Relaxed structures: TiSiC2

In TiSiC2, one C atom in 18 (site 4 of 6) was replaced by N, P or As. All runs used one cell of 36 atoms, in which the atoms and the lattice relaxed.

N substituting for C (site 4 of 6) in TiSiC2 (P3m1), 1 in 18, spin-polarized, relaxed in PBE (VASP):
{"group": "P31m", "cell": {"a": 5.527, "c": 16.0}, "sites": [["C", "1a", 0, 0, 0.5577], ["C", "2b", "1/3", "2/3", 0.202], ["C", "2b", "1/3", "2/3", 0.5569], ["C", "3c", 0, 0.3299, 0.3796], ["C", "3c", 0, 0.3333, 0.8707], ["C", "3c", 0, 0.6665, 0.714], ["C", "3c", 0, 0.667, 0.0273], ["N", "1a", 0, 0, 0.2013], ["Si", "1a", 0, 0, 0.6755], ["Si", "2b", "1/3", "2/3", 0.6751], ["Si", "3c", 0, 0.3338, 0.9909], ["Si", "3c", 0, 0.6666, 0.8331], ["Ti", "1a", 0, 0, 0.3301], ["Ti", "2b", "1/3", "2/3", 0.3327], ["Ti", "3c", 0, 0.3323, 0.5072], ["Ti", "3c", 0, 0.6695, 0.1574]]}

P substituting for C (site 4 of 6) in TiSiC2 (P3m1), 1 in 18, spin-polarized, relaxed in PBE (VASP):
{"group": "P31m", "cell": {"a": 5.565, "c": 16.278}, "sites": [["C", "1a", 0, 0, 0.5531], ["C", "2b", "1/3", "2/3", 0.2013], ["C", "2b", "1/3", "2/3", 0.5616], ["C", "3c", 0, 0.3334, 0.8668], ["C", "3c", 0, 0.3505, 0.3862], ["C", "3c", 0, 0.6659, 0.0206], ["C", "3c", 0, 0.6679, 0.7131], ["P", "1a", 0, 0, 0.2184], ["Si", "1a", 0, 0, 0.6729], ["Si", "2b", "1/3", "2/3", 0.6765], ["Si", "3c", 0, 0.3329, 0.9852], ["Si", "3c", 0, 0.6678, 0.8304], ["Ti", "1a", 0, 0, 0.3632], ["Ti", "2b", "1/3", "2/3", 0.3329], ["Ti", "3c", 0, 0.3442, 0.5115], ["Ti", "3c", 0, 0.6339, 0.1484]]}

As substituting for C (site 4 of 6) in TiSiC2 (P3m1), 1 in 18, spin-polarized, relaxed in PBE (VASP):
{"group": "P31m", "cell": {"a": 5.573, "c": 16.319}, "sites": [["As", "1a", 0, 0, 0.2208], ["C", "1a", 0, 0, 0.5517], ["C", "2b", "1/3", "2/3", 0.2015], ["C", "2b", "1/3", "2/3", 0.5624], ["C", "3c", 0, 0.3334, 0.8662], ["C", "3c", 0, 0.3529, 0.3873], ["C", "3c", 0, 0.6657, 0.0194], ["C", "3c", 0, 0.6682, 0.7129], ["Si", "1a", 0, 0, 0.6722], ["Si", "2b", "1/3", "2/3", 0.6767], ["Si", "3c", 0, 0.3327, 0.9842], ["Si", "3c", 0, 0.668, 0.8299], ["Ti", "1a", 0, 0, 0.3691], ["Ti", "2b", "1/3", "2/3", 0.3335], ["Ti", "3c", 0, 0.3468, 0.5122], ["Ti", "3c", 0, 0.6253, 0.1468]]}
